Relaxed structures: ZrO2

One point defect at a time was put into ZrO2: O vacancy (3-fold site); O vacancy (4-fold site); Zr vacancy. The perfect cell has 24 atoms. Its lattice was held, and the atoms relaxed.

A neutral O vacancy (3-fold site) in ZrO2 (Pca21), 24-atom cell, relaxed in r2SCAN:
23
Lattice="-5.0728 -5.0983 0 5.0728 -5.0983 0 5.0728 0 5.2871" pbc="T T T"
Zr 3.723 -6.297 0.143
Zr -1.356 -6.332 0.168
O -0.364 -4.51 0.719
O 4.734 -4.498 0.705
O 2.429 -7.589 1.206
O 2.34 -2.477 1.228
O -2.737 -5.04 1.427
O 2.327 -5.031 1.429
O -0.304 -7.075 1.913
Zr -1.353 -3.782 2.491
Zr 3.73 -3.807 2.483
Zr 1.369 -6.319 2.807
Zr 6.432 -6.329 2.797
O 0.348 -4.512 3.357
O 5.411 -4.509 3.363
O 2.718 -2.495 3.841
O 2.712 -7.587 3.86
O 2.719 -5.042 4.084
O 7.767 -5.036 4.087
O 5.387 -7.073 4.52
O 5.411 -1.942 4.611
Zr 1.366 -3.767 5.124
Zr 6.395 -3.758 5.154

A neutral O vacancy (3-fold site) in ZrO2 (Pca21), 24-atom cell, relaxed in PBE:
23
Lattice="-5.0981 -5.128 0 5.0981 -5.128 0 5.0981 0 5.3239" pbc="T T T"
Zr 3.742 -6.325 0.14
Zr -1.358 -6.367 0.169
O -0.36 -4.548 0.73
O 4.77 -4.537 0.716
O 2.455 -7.63 1.196
O 2.357 -2.481 1.224
O -2.744 -5.063 1.452
O 2.342 -5.052 1.451
O -0.29 -7.13 1.918
Zr -1.36 -3.803 2.508
Zr 3.756 -3.833 2.499
Zr 1.375 -6.35 2.825
Zr 6.472 -6.361 2.822
O 0.337 -4.55 3.384
O 5.428 -4.548 3.395
O 2.718 -7.625 3.87
O 2.729 -2.505 3.851
O 2.726 -5.067 4.127
O 7.798 -5.06 4.13
O 5.401 -7.128 4.539
O 5.426 -1.962 4.642
Zr 1.372 -3.786 5.159
Zr 6.416 -3.768 5.197

A neutral O vacancy (4-fold site) in ZrO2 (Pca21), 24-atom cell, relaxed in r2SCAN:
23
Lattice="-5.0728 -5.0983 0 5.0728 -5.0983 0 5.0728 0 5.2871" pbc="T T T"
Zr -1.326 -6.305 0.198
Zr 3.725 -6.328 0.166
O 4.742 -4.511 0.719
O -0.388 -4.446 0.697
O 2.349 -7.6 1.234
O 2.369 -2.502 1.172
O -2.736 -5.053 1.438
O 2.353 -5.052 1.41
O -0.358 -7.058 1.958
O 4.708 -7.02 1.959
Zr 3.708 -8.878 2.5
Zr 3.718 -3.795 2.467
Zr 1.365 -6.363 2.792
Zr 6.411 -6.322 2.804
O 0.362 -4.468 3.35
O 5.401 -4.521 3.363
O 2.724 -2.497 3.862
O 2.724 -5.122 4.056
O 7.825 -4.974 4.068
O 5.398 -7.069 4.578
O 5.457 -1.925 4.59
Zr 1.356 -3.81 5.107
Zr 6.42 -3.763 5.12

A neutral O vacancy (4-fold site) in ZrO2 (Pca21), 24-atom cell, relaxed in PBE:
23
Lattice="-5.0981 -5.128 0 5.0981 -5.128 0 5.0981 0 5.3239" pbc="T T T"
Zr 3.745 -6.361 0.17
Zr -1.328 -6.337 0.201
O -0.38 -4.479 0.707
O 4.777 -4.548 0.73
O 2.364 -7.638 1.233
O 2.39 -2.513 1.161
O 2.372 -5.076 1.433
O -2.744 -5.078 1.462
O -0.35 -7.108 1.967
O 4.74 -7.071 1.968
Zr -1.369 -3.803 2.514
Zr 3.74 -3.812 2.481
Zr 1.37 -6.397 2.809
Zr 6.435 -6.352 2.825
O 5.418 -4.556 3.392
O 0.354 -4.503 3.378
O 2.729 -2.503 3.875
O 2.729 -5.15 4.097
O 7.863 -4.988 4.108
O 5.41 -7.122 4.602
O 5.475 -1.944 4.615
Zr 1.359 -3.831 5.138
Zr 6.451 -3.778 5.154

A neutral Zr vacancy in ZrO2 (Pca21), 24-atom cell, spin-polarized, relaxed in r2SCAN:
23
Lattice="-5.0728 -5.0983 0 5.0728 -5.0983 0 5.0728 0 5.2871" pbc="T T T"
Zr -1.345 -6.453 0.146
O -0.481 -8.778 0.602
O -0.346 -4.534 0.724
O 2.23 -2.515 1.181
O -2.768 -5.102 1.264
O 2.193 -7.707 1.389
O 2.266 -5.03 1.491
O -0.432 -7.007 2.039
O 4.712 -7.068 2.21
Zr -1.455 -3.836 2.384
Zr 3.679 -3.869 2.497
Zr 1.461 -6.409 2.805
Zr 1.504 -1.233 2.775
O 5.461 -4.45 3.287
O 0.281 -4.57 3.437
O 2.646 -2.657 3.75
O 2.768 -7.653 3.917
O 7.864 -5.055 3.87
O 2.752 -5.148 4.046
O 5.536 -6.843 4.532
O 5.552 -1.99 4.71
Zr 6.504 -3.968 5.122
Zr 1.495 -3.673 5.104

A neutral Zr vacancy in ZrO2 (Pca21), 24-atom cell, spin-polarized, relaxed in PBE:
23
Lattice="-5.0981 -5.128 0 5.0981 -5.128 0 5.0981 0 5.3239" pbc="T T T"
Zr -1.39 -6.485 0.166
O -0.465 -8.796 0.617
O -0.345 -4.564 0.737
O 2.247 -2.555 1.227
O -2.784 -5.142 1.265
O 2.192 -7.766 1.411
O 2.346 -5.061 1.455
O -0.447 -6.994 2.045
O 4.716 -7.151 2.356
Zr -1.402 -3.879 2.445
Zr 3.692 -3.85 2.507
Zr 1.456 -6.384 2.795
Zr 1.483 -1.249 2.772
O 5.448 -4.528 3.296
O 0.314 -4.573 3.478
O 2.655 -2.641 3.792
O 7.824 -5.068 3.887
O 2.731 -7.68 3.98
O 2.798 -5.162 4.057
O 5.547 -6.866 4.575
O 5.709 -2.091 4.597
Zr 1.489 -3.729 5.107
Zr 6.521 -4.011 5.159
